Relaxed structures: Tl2InGaSe4

In Tl2InGaSe4, every Tl atom was replaced by K, Rb or Cs. Each began in the structure of Tl2InGaSe4, and the atoms and the lattice relaxed within its symmetry.

K2InGaSe4 (I-42m), held on the lattice of Tl2InGaSe4, relaxed in PBEsol (GPAW):
{"group": "I-42m", "cell": {"a": 7.956, "c": 6.607}, "sites": [["Ga", "2b", 0, 0, 0.5], ["In", "2a", 0, 0, 0], ["K", "4c", 0, 0.5, 0], ["Se", "8i", 0.1698, 0.1698, 0.7329]]}
